Relaxed structures: CrTaAs2Cl2

In CrTaAs2Cl2, every Ta atom was replaced by V or Nb. Each began in the structure of CrTaAs2Cl2, and the atoms and the lattice relaxed within its symmetry.

CrVAs2Cl2 (P-6m2), held on the lattice of CrTaAs2Cl2, spin-polarized, relaxed in rev-vdW-DF2 (VASP):
{"group": "P-6m2", "cell": {"a": 3.094, "c": 27.243}, "sites": [["As", "2h", "1/3", "2/3", 0.0694], ["As", "2i", "2/3", "1/3", 0.3138], ["Cl", "2g", 0, 0, 0.4412], ["Cl", "2i", "2/3", "1/3", 0.1964], ["Cr", "2g", 0, 0, 0.2506], ["V", "1a", 0, 0, 0], ["V", "1d", "1/3", "2/3", 0.5]]}
